Computed properties of SbAsSe4 (P-1)

SbAsSe4 was derived from SbSe2 (C2/m) by replacing 50% of the Sb by Bi in an ordered pattern, then replacing Bi by As.

How was it computed?
Structure relaxed by HSE06+D3 in the program VASP. Relaxed separately: r2SCAN+D3(BJ) (VASP) and the machine-learned potential PET-OMAD-S+D3(BJ).

Computing times, on virtual CPUs of a shared Intel Xeon server
Method | k-points | One run
HSE06+D3 (VASP) | 3×2×2 | not given
r2SCAN+D3(BJ) (VASP) | 5×4×3 | not given
GLLB-SC (GPAW) | 5×4×3 | 4 min on 4 CPUs
TASK (GPAW) | 5×4×3 | 4.9 min on 8 CPUs
PBE0 (VASP) | 3×2×2 | not given
PET-OMAD-S+D3(BJ) | n/a | under 1 s on 1 CPU
One run is the wall time to compute the 12-atom cell from scratch, at fixed geometry with those k-points, plus any analysis of its bands, orbitals and charges, which differs between methods. Semilocal runs correct the energies, forces and stresses of HSE06+D3 (VASP) for a coarse k-mesh, and a single run's time leaves them out.

Spin-orbit coupling is left out of the properties listed below, though the crystal holds Sb. HSE06+D3 (VASP): In tests on layered crystals, this functional mostly had a layer's own lattice within 1%, but put the layers 2 to 3% too far apart. The HSE06+D3 k-mesh is coarse, which can put its gap about 0.05 eV off.

Where are the atoms?
The crystal is triclinic (P-1). Its primitive cell in extended XYZ format, in Å:
12
Lattice="1.8369 5.5959 0.1314 8.2217 -0.3174 -0.2431 -1.953 2.9811 -7.3176" pbc="T T T"
Se 7.892 5.42 -4.624
Se 3.981 5.622 -4.436
Se 0.214 2.84 -2.805
Se 4.125 2.637 -2.994
Se 6.53 0.942 -0.777
Se 1.971 0.821 -0.519
Se 1.576 7.317 -6.652
Se 6.134 7.439 -6.911
As 6.177 2.074 -5.48
As 1.929 6.185 -1.949
Sb 2.086 2.587 -4.685
Sb 6.02 5.673 -2.744

What does the calculation predict?
Property | HSE06+D3 | r2SCAN+D3(BJ) | PET-OMAD-S+D3(BJ)
Band gap (eV) | 1.60 | 1.01 | n/a
Formation energy (eV/atom) | n/a | −0.157 | −0.117
Volume per atom (Å³) | 29.00 | 27.66 | 23.74
Bulk modulus (GPa) | n/a | n/a | 35

PBE0 typically makes a semiconductor's gap 0.5 eV too wide. The hybrid PBE0 in the program VASP disagrees on the band gap, giving 2.19 eV. Rev-vdW-DF2 in the program VASP disagrees on the band gap, giving 0.44 eV.

What is known of its stability?
At 0 K, PET-OMAD-S+D3(BJ) finds no imaginary vibration in a supercell of 24 atoms.